Relaxed structures: SrZn2Ge2

A uniaxial stress strained SrZn2Ge2 along [100]. Positive strain is tensile. Indices refer to the conventional cell of the ordered crystal (I4/mmm). The atoms and the rest of the lattice relaxed, so that the only stress is the imposed one.

SrZn2Ge2 (I4/mmm), -2% uniaxial strain along [100], relaxed in r2SCAN:
{"group": "Immm", "cell": {"a": 4.298, "b": 4.399, "c": 10.61}, "sites": [["Ge", "4i", 0, 0, 0.38], ["Sr", "2a", 0, 0, 0], ["Zn", "4j", 0, 0.5, 0.2506]]}

SrZn2Ge2 (I4/mmm), -2% uniaxial strain along [100], relaxed in PBEsol:
{"group": "Immm", "cell": {"a": 4.262, "b": 4.363, "c": 10.55}, "sites": [["Ge", "4i", 0, 0, 0.3801], ["Sr", "2a", 0, 0, 0], ["Zn", "4j", 0, 0.5, 0.2511]]}

SrZn2Ge2 (I4/mmm), -1% uniaxial strain along [100], relaxed in r2SCAN:
{"group": "Immm", "cell": {"a": 4.342, "b": 4.392, "c": 10.573}, "sites": [["Ge", "4i", 0, 0, 0.3798], ["Sr", "2a", 0, 0, 0], ["Zn", "4j", 0, 0.5, 0.2502]]}

SrZn2Ge2 (I4/mmm), -1% uniaxial strain along [100], relaxed in PBEsol:
{"group": "Immm", "cell": {"a": 4.306, "b": 4.356, "c": 10.513}, "sites": [["Ge", "4i", 0, 0, 0.3797], ["Sr", "2a", 0, 0, 0], ["Zn", "4j", 0, 0.5, 0.2506]]}

SrZn2Ge2 (I4/mmm), +1% uniaxial strain along [100], relaxed in r2SCAN:
{"group": "Immm", "cell": {"a": 4.379, "b": 4.43, "c": 10.496}, "sites": [["Ge", "4i", 0, 0, 0.3793], ["Sr", "2a", 0, 0, 0], ["Zn", "4j", 0, 0.5, 0.2503]]}

SrZn2Ge2 (I4/mmm), +1% uniaxial strain along [100], relaxed in PBEsol:
{"group": "Immm", "cell": {"a": 4.342, "b": 4.393, "c": 10.44}, "sites": [["Ge", "4i", 0, 0, 0.3791], ["Sr", "2a", 0, 0, 0], ["Zn", "4j", 0, 0.5, 0.2505]]}

SrZn2Ge2 (I4/mmm), +2% uniaxial strain along [100], relaxed in r2SCAN:
{"group": "Immm", "cell": {"a": 4.373, "b": 4.474, "c": 10.462}, "sites": [["Ge", "4i", 0, 0, 0.379], ["Sr", "2a", 0, 0, 0], ["Zn", "4j", 0, 0.5, 0.2504]]}

SrZn2Ge2 (I4/mmm), +2% uniaxial strain along [100], relaxed in PBEsol:
{"group": "Immm", "cell": {"a": 4.335, "b": 4.436, "c": 10.406}, "sites": [["Ge", "4i", 0, 0, 0.3789], ["Sr", "2a", 0, 0, 0], ["Zn", "4j", 0, 0.5, 0.251]]}

SrZn2Ge2 (I4/mmm), +2% uniaxial strain along [100], other dimensions held, relaxed in r2SCAN:
{"group": "Immm", "cell": {"a": 4.386, "b": 4.474, "c": 10.535}, "sites": [["Ge", "4i", 0, 0, 0.3791], ["Sr", "2a", 0, 0, 0], ["Zn", "4j", 0, 0.5, 0.2503]]}

SrZn2Ge2 (I4/mmm), +2% uniaxial strain along [100], other dimensions held, relaxed in PBEsol:
{"group": "Immm", "cell": {"a": 4.349, "b": 4.436, "c": 10.475}, "sites": [["Ge", "4i", 0, 0, 0.379], ["Sr", "2a", 0, 0, 0], ["Zn", "4j", 0, 0.5, 0.2508]]}
